Computed properties of La2Rh4FeSb3 (P-4m2)

This crystal was built from La2Rh4NiAs3 (P-4m2) by replacing Ni by Fe, then replacing As by Sb.

Our DFT code relaxed the cell in r2SCAN, with our DFT code's soft PAW datasets, plane waves to 500 eV, Gaussian smearing of 0.1 eV. A copy was also relaxed with the hybrid HSE06 (our DFT code) and PBEsol (our DFT code).

Computing times, on virtual CPUs of a shared AMD EPYC server
Method | k-points | One run
r2SCAN (our DFT code) | 7×7×3 | 2.8 min on 1 CPU
PBEsol (our DFT code) | 7×7×3 | 75 s on 1 CPU
rMGGAC (VASP) | 7×7×3 | not given
revTPSS (VASP) | 7×7×3 | not given
HSE03 (our DFT code) | 7×7×3 | 86 s on 12 CPUs
HSE06 (our DFT code) | 7×7×3 | 89 s on 12 CPUs
PBEsol+DMFT (w2dynamics) | 8×8×4 | not given
One run is the wall time to compute the 10-atom cell from scratch, at fixed geometry with those k-points, plus any analysis of its bands, orbitals and charges, which differs between methods. DMFT's k-points and times are for primitive cells, which can have fewer atoms, and one run covers its bands and all the iterations of its loop.

r2SCAN: This metal's shear constants change too much with the k-mesh or smearing to give. r2SCAN tends to overstate a metal's moments. HSE06 tends to make a metal's bands too wide and its moments too large, so a GGA is often nearer to measurement. Bulk La2Rh4FeSb3 was computed with parallel spins. At its relaxed geometry under PBEsol, the lower of two antiparallel starts ends within 15 meV per magnetic atom, so the true order is left open.

data_La2Rh4FeSb3
_symmetry_space_group_name_H-M 'P-4m2'
_symmetry_Int_Tables_number 115
_cell_length_a 4.415
_cell_length_b 4.415
_cell_length_c 10.671
_cell_angle_alpha 90
_cell_angle_beta 90
_cell_angle_gamma 90
loop_
_atom_site_label
_atom_site_fract_x
_atom_site_fract_y
_atom_site_fract_z
Fe1 0 0 0
Sb1 0.5 0.5 0
Sb2 0.5 0 0.365
Rh1 0.5 0.5 0.5
Rh2 0 0 0.5
Rh3 0.5 0 0.1235
La1 0 0.5 0.2413

At 0 K, PBEsol finds no imaginary vibration at the zone centre.

Formation energy (eV/atom): r2SCAN gives −0.836, HSE06 gives −1.001, PBEsol gives −0.720
Spin moment per atom (μB): r2SCAN gives 0.28, HSE06 gives 0.28, PBEsol gives 0.31
Volume per atom (Å³): r2SCAN gives 20.80, HSE06 gives 20.66, PBEsol gives 20.17
Bulk modulus (GPa): r2SCAN gives 123, PBEsol gives 134

It has no band gap in r2SCAN. It has none in HSE03 or HSE06 either. Local-orbital PBEsol in the program CP2K has no result, as it didn't converge within the allowed steps. Dynamical mean-field theory (PBEsol+DMFT in w2dynamics; U = 6.6 eV and J = 0.82 eV on Fe d; U = 4.5 eV and J = 0.67 eV on Rh d; a static U of 2 eV on Sb p; no 4f states) describes the paramagnet at 600 K. Such results depend on U and J, and some true Mott insulators stay metals. The paramagnet is a bad metal, in which d electrons of Fe scatter too strongly to form quasiparticles, so it has no mass enhancement. It has unscreened d moments of up to 2.7 μB.